Computed properties of Pt7Zn (Fm-3m)

This crystal was derived from Pt7Cu (Fm-3m) by replacing Cu by Zn.

Our DFT code relaxed the cell in r2SCAN, with our DFT code's soft PAW datasets, plane waves to 500 eV, Gaussian smearing of 0.1 eV. A copy was also relaxed with the hybrid HSE06 (our DFT code) and PBEsol (our DFT code).

Computing times, on virtual CPUs of a shared AMD EPYC server
Method | k-points | One run
r2SCAN (our DFT code) | 8×8×8 | 36 s on 1 CPU
PBEsol (our DFT code) | 8×8×8 | 16 s on 1 CPU
MS2 (GPAW) | 8×8×8 | not given
HISS (our DFT code) | 7×7×7 | 31 s on 8 CPUs
HSE06 (our DFT code) | 7×7×7 | 26 s on 8 CPUs
One run is the wall time to compute the 8-atom cell from scratch, at fixed geometry with those k-points, plus any analysis of its bands, orbitals and charges, which differs between methods.

The resistivity is only the part that phonons cause in a perfect, ordered crystal, by the Boltzmann equation with harmonic phonons and no thermal expansion. In tests, half of 74 compounds measured 1.1 to 2 times r2SCAN's value, or 1.2 to 2.1 times PBEsol's, in part from their defects. A quarter measured more, carbides often several times as much, and a few about a third less than was computed. Spin-orbit coupling is left out, and can matter with Pt: in tests with Ta, W, Re, Ir and Pt, leaving it out put the resistivity 4 to 36% low. HSE06 tends to make a metal's bands too wide and its moments too large, so a GGA is often nearer to measurement.

The crystal is cubic (Fm-3m). Its primitive cell in POSCAR format:
Pt7Zn
1.0
0 3.9174 3.9174
3.9174 0 3.9174
3.9174 3.9174 0
Zn Pt
1 7
Direct
0.5 0.5 0.5
0 0 0
0.5 0 0
0.5 0 0.5
0 0.5 0.5
0 0.5 0
0.5 0.5 0
0 0 0.5

Property | r2SCAN | HSE06 | PBEsol
Formation energy (eV/atom) | −0.216 | −0.259 | −0.196
Volume per atom (Å³) | 15.03 | 14.93 | 14.79
Resistivity from phonons at 300 K (mean over directions), in μΩ cm | 10.4 | n/a | 8.8
Bulk modulus (GPa) | n/a | 256 | 269

It has no band gap in r2SCAN, and the states at the Fermi level are mainly Pt d. It has none in HISS or HSE06 either. The tight-binding model GFN1-xTB disagrees on the volume per atom, giving 16.57 Å³.

At 0 K, r2SCAN finds no imaginary vibration in a supercell of 64 atoms.